Relaxed structures: MgTe

In MgTe, one Mg atom in 36 was replaced by V or Ta. All runs used one cell of 72 atoms, in which the atoms and the lattice relaxed.

MgTe (P63/mmc), relaxed in r2SCAN+D3(BJ)-ATM:
{"group": "P6_3/mmc", "cell": {"a": 4.186, "c": 6.824}, "sites": [["Mg", "2a", 0, 0, 0], ["Te", "2c", "1/3", "2/3", 0.25]]}

V substituting for Mg in MgTe (P63/mmc), 1 in 36, spin-polarized, relaxed in HSE06:
{"group": "P-3m1", "cell": {"a": 12.59, "c": 13.645}, "sites": [["Mg", "1b", 0, 0, 0.5], ["Mg", "2c", 0, 0, 0.2483], ["Mg", "2d", "1/3", "2/3", 0], ["Mg", "2d", "1/3", "2/3", 0.25], ["Mg", "2d", "1/3", "2/3", 0.4998], ["Mg", "2d", "1/3", "2/3", 0.7495], ["Mg", "6g", 0, 0.3334, 0], ["Mg", "6h", 0, 0.3335, 0.5], ["Mg", "12j", 0.0003, 0.3325, 0.7506], ["Te", "6i", 0.11, 0.2199, 0.1219], ["Te", "6i", 0.1109, 0.2218, 0.6253], ["Te", "6i", 0.111, 0.5555, 0.6247], ["Te", "6i", 0.1111, 0.5556, 0.1252], ["Te", "6i", 0.2219, 0.4437, 0.3742], ["Te", "6i", 0.2224, 0.4449, 0.8747], ["V", "1a", 0, 0, 0]]}

V substituting for Mg in MgTe (P63/mmc), 1 in 36, spin-polarized, relaxed in PBEsol:
{"group": "P-3m1", "cell": {"a": 12.534, "c": 13.573}, "sites": [["Mg", "1b", 0, 0, 0.5], ["Mg", "2c", 0, 0, 0.2473], ["Mg", "2d", "1/3", "2/3", 0.0001], ["Mg", "2d", "1/3", "2/3", 0.2504], ["Mg", "2d", "1/3", "2/3", 0.5], ["Mg", "2d", "1/3", "2/3", 0.7493], ["Mg", "6g", 0, 0.334, 0], ["Mg", "6h", 0, 0.3336, 0.5], ["Mg", "12j", 0.0003, 0.3317, 0.7511], ["Te", "6i", 0.1089, 0.2178, 0.1192], ["Te", "6i", 0.1107, 0.2214, 0.6256], ["Te", "6i", 0.1109, 0.5554, 0.6247], ["Te", "6i", 0.1113, 0.5556, 0.1255], ["Te", "6i", 0.2216, 0.4431, 0.3738], ["Te", "6i", 0.2226, 0.4452, 0.8746], ["V", "1a", 0, 0, 0]]}

V substituting for Mg in MgTe (P63/mmc), 1 in 36, spin-polarized, relaxed in r2SCAN:
{"group": "P-3m1", "cell": {"a": 12.622, "c": 13.696}, "sites": [["Mg", "1b", 0, 0, 0.5], ["Mg", "2c", 0, 0, 0.2479], ["Mg", "2d", "1/3", "2/3", 0.25], ["Mg", "2d", "1/3", "2/3", 0.4998], ["Mg", "2d", "1/3", "2/3", 0.7494], ["Mg", "2d", "1/3", "2/3", 0], ["Mg", "6g", 0, 0.3334, 0], ["Mg", "6h", 0, 0.3334, 0.5], ["Mg", "12j", 0.0004, 0.3326, 0.7506], ["Te", "6i", 0.1099, 0.2197, 0.1216], ["Te", "6i", 0.1109, 0.2217, 0.6254], ["Te", "6i", 0.1111, 0.5555, 0.6246], ["Te", "6i", 0.1111, 0.5556, 0.1251], ["Te", "6i", 0.2218, 0.4436, 0.3741], ["Te", "6i", 0.2225, 0.4449, 0.8747], ["V", "1a", 0, 0, 0]]}

V substituting for Mg in MgTe (P63/mmc), 1 in 36, spin-polarized, relaxed in r2SCAN+D3(BJ)-ATM:
{"group": "P-3m1", "cell": {"a": 12.551, "c": 13.618}, "sites": [["Mg", "1b", 0, 0, 0.5], ["Mg", "2c", 0, 0, 0.248], ["Mg", "2d", "1/3", "2/3", 0.25], ["Mg", "2d", "1/3", "2/3", 0.4998], ["Mg", "2d", "1/3", "2/3", 0.7495], ["Mg", "2d", "1/3", "2/3", 0], ["Mg", "6g", 0, 0.3334, 0], ["Mg", "6h", 0, 0.3334, 0.5], ["Mg", "12j", 0.0003, 0.3326, 0.7506], ["Te", "6i", 0.1099, 0.2198, 0.1216], ["Te", "6i", 0.1109, 0.2217, 0.6254], ["Te", "6i", 0.111, 0.5555, 0.6247], ["Te", "6i", 0.1111, 0.5556, 0.1252], ["Te", "6i", 0.2218, 0.4436, 0.3741], ["Te", "6i", 0.2225, 0.4449, 0.8747], ["V", "1a", 0, 0, 0]]}

Ta substituting for Mg in MgTe (P63/mmc), 1 in 36, spin-polarized, relaxed in HSE06:
{"group": "P-3m1", "cell": {"a": 12.606, "c": 13.619}, "sites": [["Mg", "1b", 0, 0, 0.5], ["Mg", "2c", 0, 0, 0.2453], ["Mg", "2d", "1/3", "2/3", 0.2505], ["Mg", "2d", "1/3", "2/3", 0.4995], ["Mg", "2d", "1/3", "2/3", 0.7491], ["Mg", "2d", "1/3", "2/3", 0.9998], ["Mg", "6g", 0, 0.335, 0], ["Mg", "6h", 0, 0.3332, 0.5], ["Mg", "12j", 0.0009, 0.3331, 0.7506], ["Ta", "1a", 0, 0, 0], ["Te", "6i", 0.1105, 0.2209, 0.6262], ["Te", "6i", 0.1109, 0.2219, 0.1198], ["Te", "6i", 0.1111, 0.5555, 0.6241], ["Te", "6i", 0.1114, 0.5557, 0.1257], ["Te", "6i", 0.2216, 0.4431, 0.374], ["Te", "6i", 0.2227, 0.4454, 0.8742]]}

Ta substituting for Mg in MgTe (P63/mmc), 1 in 36, spin-polarized, relaxed in PBEsol:
{"group": "P-3m1", "cell": {"a": 12.548, "c": 13.577}, "sites": [["Mg", "1b", 0, 0, 0.5], ["Mg", "2c", 0, 0, 0.2465], ["Mg", "2d", "1/3", "2/3", 0.0001], ["Mg", "2d", "1/3", "2/3", 0.2514], ["Mg", "2d", "1/3", "2/3", 0.4993], ["Mg", "2d", "1/3", "2/3", 0.749], ["Mg", "6g", 0, 0.3366, 0], ["Mg", "6h", 0, 0.3332, 0.5], ["Mg", "12j", 0.0015, 0.3334, 0.7504], ["Ta", "1a", 0, 0, 0], ["Te", "6i", 0.1101, 0.2201, 0.1181], ["Te", "6i", 0.1104, 0.2208, 0.6264], ["Te", "6i", 0.1112, 0.5556, 0.624], ["Te", "6i", 0.1116, 0.5558, 0.1263], ["Te", "6i", 0.2212, 0.4424, 0.3737], ["Te", "6i", 0.2227, 0.4454, 0.8747]]}

Ta substituting for Mg in MgTe (P63/mmc), 1 in 36, spin-polarized, relaxed in r2SCAN:
{"group": "P-3m1", "cell": {"a": 12.638, "c": 13.675}, "sites": [["Mg", "1b", 0, 0, 0.5], ["Mg", "2c", 0, 0, 0.245], ["Mg", "2d", "1/3", "2/3", 0.2504], ["Mg", "2d", "1/3", "2/3", 0.4994], ["Mg", "2d", "1/3", "2/3", 0.7491], ["Mg", "2d", "1/3", "2/3", 0.9998], ["Mg", "6g", 0, 0.3349, 0], ["Mg", "6h", 0, 0.3331, 0.5], ["Mg", "12j", 0.001, 0.3333, 0.7505], ["Ta", "1a", 0, 0, 0], ["Te", "6i", 0.1105, 0.221, 0.6262], ["Te", "6i", 0.111, 0.222, 0.12], ["Te", "6i", 0.1111, 0.5556, 0.6241], ["Te", "6i", 0.1113, 0.5557, 0.1256], ["Te", "6i", 0.2216, 0.4432, 0.374], ["Te", "6i", 0.2227, 0.4454, 0.8743]]}

Ta substituting for Mg in MgTe (P63/mmc), 1 in 36, spin-polarized, relaxed in r2SCAN+D3(BJ)-ATM:
{"group": "P-3m1", "cell": {"a": 12.568, "c": 13.596}, "sites": [["Mg", "1b", 0, 0, 0.5], ["Mg", "2c", 0, 0, 0.2451], ["Mg", "2d", "1/3", "2/3", 0.2504], ["Mg", "2d", "1/3", "2/3", 0.4995], ["Mg", "2d", "1/3", "2/3", 0.7491], ["Mg", "2d", "1/3", "2/3", 0.9999], ["Mg", "6g", 0, 0.335, 0], ["Mg", "6h", 0, 0.333, 0.5], ["Mg", "12j", 0.0009, 0.3332, 0.7505], ["Ta", "1a", 0, 0, 0], ["Te", "6i", 0.1105, 0.221, 0.6262], ["Te", "6i", 0.1111, 0.5555, 0.6242], ["Te", "6i", 0.1111, 0.2223, 0.1203], ["Te", "6i", 0.1113, 0.5557, 0.1256], ["Te", "6i", 0.2216, 0.4433, 0.3741], ["Te", "6i", 0.2227, 0.4453, 0.8744]]}
